Computed properties of Ag2CuNTe4 (I-4)

This crystal was built from Ag2CuPTe4 (I-4) by replacing P by N.

r2SCAN: meta-GGA DFT (our DFT code), gave the structure
PBEsol: plane-wave DFT (our DFT code), relaxed for itself
PET-MAD-S 1.6: machine-learned potential, relaxed for itself
optB86b-vdW: plane-wave DFT (VASP), at the r2SCAN geometry

Computing times, on virtual CPUs of a shared AMD EPYC server
Method | k-points | One run
r2SCAN (our DFT code) | 8×8×8 | 3.2 min on 1 CPU
r2SCAN (VASP) | 8×8×8 | not given
PBEsol (our DFT code) | 8×8×8 | 2.2 min on 1 CPU
optB86b-vdW (VASP) | 8×8×8 | not given
PET-MAD-S 1.6 | n/a | under 1 s on 1 CPU
One run is the wall time to compute the 8-atom cell from scratch, at fixed geometry with those k-points, plus any analysis of its bands, orbitals and charges, which differs between methods.

The density of states is a broadened average over interpolated bands, and can be 20% or more from the value at the Fermi level itself.

The crystal is tetragonal (I-4). Its primitive cell in extended XYZ format, in Å:
8
Lattice="-3.1614 3.1614 5.0723 3.1614 -3.1614 5.0723 3.1614 3.1614 -5.0723" pbc="T T T"
N 0 3.161 2.536
Cu 0 0 5.072
Ag 0 0 0
Ag 3.161 0 2.536
Te 1.75 -1.235 6.385
Te 1.926 1.412 -1.313
Te 1.412 4.397 1.313
Te 1.235 1.75 3.759

Property | r2SCAN | PBEsol | PET-MAD-S 1.6 | optB86b-vdW
Formation energy (eV/atom) | 0.311 | 0.322 | 0.277 | n/a
Volume per atom (Å³) | 25.35 | 24.45 | 25.45 | n/a
Bulk modulus (GPa) | n/a | n/a | 54 | n/a
Density of states at E_F (states/eV per atom) | 0.31 | 0.41 | n/a | 0.39

It has no band gap in r2SCAN.

At 0 K, PET-MAD-S 1.6 finds no imaginary vibration in a supercell of 64 atoms. In r2SCAN it is unstable against its elements.